Relaxed structures: MgGeO3

Biaxial strain was applied to MgGeO3 in the (10-10) plane. Positive strain is tensile. The atoms and the rest of the lattice relaxed, so that the only stress is the imposed one.

MgGeO3 (R-3), -3% biaxial strain in the (10-10) plane, relaxed in HSE06 (our DFT code):
{"group": "P-1", "cell": {"a": 4.788, "b": 4.974, "c": 5.262, "alpha": 62.25, "beta": 62.95, "gamma": 61.27}, "sites": [["Ge", "2i", 0.3505, 0.3425, 0.9585], ["Mg", "2i", 0.1425, 0.1456, 0.5774], ["O", "2i", 0.0582, 0.4574, 0.7641], ["O", "2i", 0.2793, 0.9399, 0.2333], ["O", "2i", 0.4516, 0.7203, 0.7659]]}

MgGeO3 (R-3), -3% biaxial strain in the (10-10) plane, relaxed in PBEsol (our DFT code):
{"group": "P-1", "cell": {"a": 4.813, "b": 5.002, "c": 5.275, "alpha": 62.2, "beta": 62.87, "gamma": 61.27}, "sites": [["Ge", "2i", 0.3509, 0.3429, 0.9572], ["Mg", "2i", 0.1423, 0.1452, 0.5782], ["O", "2i", 0.0579, 0.4584, 0.7622], ["O", "2i", 0.2786, 0.9402, 0.2355], ["O", "2i", 0.4522, 0.7213, 0.7642]]}

MgGeO3 (R-3), -3% biaxial strain in the (10-10) plane, relaxed in r2SCAN (our DFT code):
{"group": "P-1", "cell": {"a": 4.794, "b": 4.981, "c": 5.263, "alpha": 62.25, "beta": 62.91, "gamma": 61.26}, "sites": [["Ge", "2i", 0.3508, 0.3428, 0.9576], ["Mg", "2i", 0.1428, 0.1458, 0.5765], ["O", "2i", 0.0585, 0.4572, 0.7631], ["O", "2i", 0.2785, 0.9399, 0.2343], ["O", "2i", 0.4512, 0.7211, 0.7652]]}

MgGeO3 (R-3), -3% biaxial strain in the (10-10) plane, relaxed in OFR2 (VASP):
{"group": "P-1", "cell": {"a": 4.806, "b": 4.994, "c": 5.257, "alpha": 62.17, "beta": 62.81, "gamma": 61.27}, "sites": [["Ge", "2i", 0.3516, 0.3434, 0.9554], ["Mg", "2i", 0.143, 0.1457, 0.5761], ["O", "2i", 0.0579, 0.4575, 0.7611], ["O", "2i", 0.2767, 0.9405, 0.2366], ["O", "2i", 0.4513, 0.7231, 0.7634]]}

MgGeO3 (R-3), -1.5% biaxial strain in the (10-10) plane, relaxed in HSE06 (our DFT code):
{"group": "P-1", "cell": {"a": 4.862, "b": 4.953, "c": 5.33, "alpha": 62.51, "beta": 62.87, "gamma": 60.63}, "sites": [["Ge", "2i", 0.3482, 0.3443, 0.9603], ["Mg", "2i", 0.1417, 0.1436, 0.5767], ["O", "2i", 0.0589, 0.4555, 0.7666], ["O", "2i", 0.2805, 0.94, 0.2322], ["O", "2i", 0.4528, 0.7193, 0.7672]]}

MgGeO3 (R-3), -1.5% biaxial strain in the (10-10) plane, relaxed in PBEsol (our DFT code):
{"group": "P-1", "cell": {"a": 4.888, "b": 4.98, "c": 5.344, "alpha": 62.45, "beta": 62.79, "gamma": 60.63}, "sites": [["Ge", "2i", 0.3486, 0.3447, 0.959], ["Mg", "2i", 0.1416, 0.1433, 0.5772], ["O", "2i", 0.0586, 0.4565, 0.7646], ["O", "2i", 0.2795, 0.9403, 0.2343], ["O", "2i", 0.4536, 0.7203, 0.7654]]}

MgGeO3 (R-3), -1.5% biaxial strain in the (10-10) plane, relaxed in r2SCAN (our DFT code):
{"group": "P-1", "cell": {"a": 4.869, "b": 4.959, "c": 5.331, "alpha": 62.5, "beta": 62.84, "gamma": 60.63}, "sites": [["Ge", "2i", 0.3485, 0.3446, 0.9594], ["Mg", "2i", 0.142, 0.1438, 0.5757], ["O", "2i", 0.0591, 0.4553, 0.7656], ["O", "2i", 0.2796, 0.9399, 0.2331], ["O", "2i", 0.4525, 0.7201, 0.7664]]}

MgGeO3 (R-3), -1.5% biaxial strain in the (10-10) plane, relaxed in OFR2 (VASP):
{"group": "P-1", "cell": {"a": 4.88, "b": 4.972, "c": 5.325, "alpha": 62.41, "beta": 62.73, "gamma": 60.63}, "sites": [["Ge", "2i", 0.3492, 0.3452, 0.9573], ["Mg", "2i", 0.1423, 0.144, 0.5751], ["O", "2i", 0.0586, 0.4557, 0.7635], ["O", "2i", 0.2776, 0.9405, 0.2354], ["O", "2i", 0.4528, 0.7222, 0.7644]]}

MgGeO3 (R-3), +1.5% biaxial strain in the (10-10) plane, relaxed in HSE06 (our DFT code):
{"group": "P-1", "cell": {"a": 4.921, "b": 4.923, "c": 5.454, "alpha": 63.29, "beta": 63.3, "gamma": 61.18}, "sites": [["Ge", "2i", 0.3438, 0.3445, 0.9641], ["Mg", "2i", 0.1406, 0.1439, 0.5775], ["O", "2i", 0.0604, 0.7174, 0.7713], ["O", "2i", 0.2836, 0.5452, 0.2301], ["O", "2i", 0.4532, 0.059, 0.7711]]}

MgGeO3 (R-3), +1.5% biaxial strain in the (10-10) plane, relaxed in PBEsol (our DFT code):
{"group": "P-1", "cell": {"a": 4.946, "b": 4.949, "c": 5.467, "alpha": 63.24, "beta": 63.25, "gamma": 61.19}, "sites": [["Ge", "2i", 0.3443, 0.3449, 0.9629], ["Mg", "2i", 0.1405, 0.1439, 0.5774], ["O", "2i", 0.0603, 0.7184, 0.7692], ["O", "2i", 0.2824, 0.5445, 0.232], ["O", "2i", 0.4546, 0.0586, 0.7689]]}

MgGeO3 (R-3), +1.5% biaxial strain in the (10-10) plane, relaxed in r2SCAN (our DFT code):
{"group": "P-1", "cell": {"a": 4.928, "b": 4.93, "c": 5.454, "alpha": 63.28, "beta": 63.29, "gamma": 61.18}, "sites": [["Ge", "2i", 0.3441, 0.3448, 0.9631], ["Mg", "2i", 0.1411, 0.1442, 0.5761], ["O", "2i", 0.0605, 0.7182, 0.7703], ["O", "2i", 0.2827, 0.5456, 0.2309], ["O", "2i", 0.4533, 0.0591, 0.7699]]}

MgGeO3 (R-3), +1.5% biaxial strain in the (10-10) plane, relaxed in OFR2 (VASP):
{"group": "P-1", "cell": {"a": 4.939, "b": 4.941, "c": 5.447, "alpha": 63.21, "beta": 63.22, "gamma": 61.19}, "sites": [["Ge", "2i", 0.3448, 0.3455, 0.961], ["Mg", "2i", 0.1414, 0.1444, 0.575], ["O", "2i", 0.06, 0.7203, 0.7681], ["O", "2i", 0.2804, 0.5455, 0.2331], ["O", "2i", 0.454, 0.0584, 0.7676]]}

MgGeO3 (R-3), +3% biaxial strain in the (10-10) plane, relaxed in HSE06 (our DFT code):
{"group": "P-1", "cell": {"a": 4.909, "b": 4.914, "c": 5.518, "alpha": 63.7, "beta": 63.71, "gamma": 62.33}, "sites": [["Ge", "2i", 0.3417, 0.3429, 0.9664], ["Mg", "2i", 0.14, 0.1465, 0.5795], ["O", "2i", 0.0612, 0.717, 0.7737], ["O", "2i", 0.2857, 0.5431, 0.2292], ["O", "2i", 0.4524, 0.0589, 0.7736]]}

MgGeO3 (R-3), +3% biaxial strain in the (10-10) plane, relaxed in PBEsol (our DFT code):
{"group": "P-1", "cell": {"a": 4.934, "b": 4.939, "c": 5.528, "alpha": 63.69, "beta": 63.7, "gamma": 62.35}, "sites": [["Ge", "2i", 0.3422, 0.3433, 0.9651], ["Mg", "2i", 0.1401, 0.1464, 0.5789], ["O", "2i", 0.0611, 0.7178, 0.7715], ["O", "2i", 0.2842, 0.5428, 0.231], ["O", "2i", 0.4541, 0.0582, 0.7713]]}

MgGeO3 (R-3), +3% biaxial strain in the (10-10) plane, relaxed in r2SCAN (our DFT code):
{"group": "P-1", "cell": {"a": 4.916, "b": 4.921, "c": 5.515, "alpha": 63.72, "beta": 63.73, "gamma": 62.33}, "sites": [["Ge", "2i", 0.3421, 0.3433, 0.9653], ["Mg", "2i", 0.1406, 0.1467, 0.5776], ["O", "2i", 0.0612, 0.7178, 0.7727], ["O", "2i", 0.2847, 0.5437, 0.23], ["O", "2i", 0.4528, 0.0588, 0.7723]]}

MgGeO3 (R-3), +3% biaxial strain in the (10-10) plane, relaxed in OFR2 (VASP):
{"group": "P-1", "cell": {"a": 4.925, "b": 4.93, "c": 5.505, "alpha": 63.69, "beta": 63.71, "gamma": 62.38}, "sites": [["Ge", "2i", 0.3427, 0.3439, 0.9631], ["Mg", "2i", 0.1411, 0.1471, 0.5759], ["O", "2i", 0.0608, 0.7198, 0.7703], ["O", "2i", 0.2822, 0.544, 0.2321], ["O", "2i", 0.4536, 0.0579, 0.7698]]}

MgGeO3 (R-3), +3% biaxial strain in the (10-10) plane, other dimensions held, relaxed in HSE06 (our DFT code):
{"group": "P-1", "cell": {"a": 4.973, "b": 4.973, "c": 5.514, "alpha": 63.63, "beta": 63.63, "gamma": 61.48}, "sites": [["Ge", "2i", 0.3438, 0.3428, 0.9662], ["Mg", "2i", 0.143, 0.139, 0.5816], ["O", "2i", 0.059, 0.4528, 0.7734], ["O", "2i", 0.2845, 0.9408, 0.2261], ["O", "2i", 0.4556, 0.7132, 0.7722]]}

MgGeO3 (R-3), +3% biaxial strain in the (10-10) plane, other dimensions held, relaxed in PBEsol (our DFT code):
{"group": "P-1", "cell": {"a": 5.0, "b": 5.0, "c": 5.529, "alpha": 63.55, "beta": 63.55, "gamma": 61.48}, "sites": [["Ge", "2i", 0.3442, 0.3433, 0.9649], ["Mg", "2i", 0.1432, 0.1393, 0.5809], ["O", "2i", 0.0584, 0.4544, 0.7711], ["O", "2i", 0.2834, 0.9408, 0.2283], ["O", "2i", 0.4564, 0.7146, 0.7701]]}

MgGeO3 (R-3), +3% biaxial strain in the (10-10) plane, other dimensions held, relaxed in r2SCAN (our DFT code):
{"group": "P-1", "cell": {"a": 4.98, "b": 4.98, "c": 5.516, "alpha": 63.6, "beta": 63.6, "gamma": 61.48}, "sites": [["Ge", "2i", 0.3442, 0.3431, 0.9651], ["Mg", "2i", 0.1436, 0.1398, 0.5795], ["O", "2i", 0.059, 0.4531, 0.7721], ["O", "2i", 0.2836, 0.9406, 0.2272], ["O", "2i", 0.4554, 0.7142, 0.7712]]}

MgGeO3 (R-3), +3% biaxial strain in the (10-10) plane, other dimensions held, relaxed in OFR2 (VASP):
{"group": "P-1", "cell": {"a": 4.992, "b": 4.992, "c": 5.51, "alpha": 63.5, "beta": 63.5, "gamma": 61.48}, "sites": [["Ge", "2i", 0.3448, 0.3438, 0.963], ["Mg", "2i", 0.144, 0.1401, 0.5779], ["O", "2i", 0.0583, 0.4538, 0.7697], ["O", "2i", 0.2815, 0.941, 0.2296], ["O", "2i", 0.4556, 0.7167, 0.7689]]}
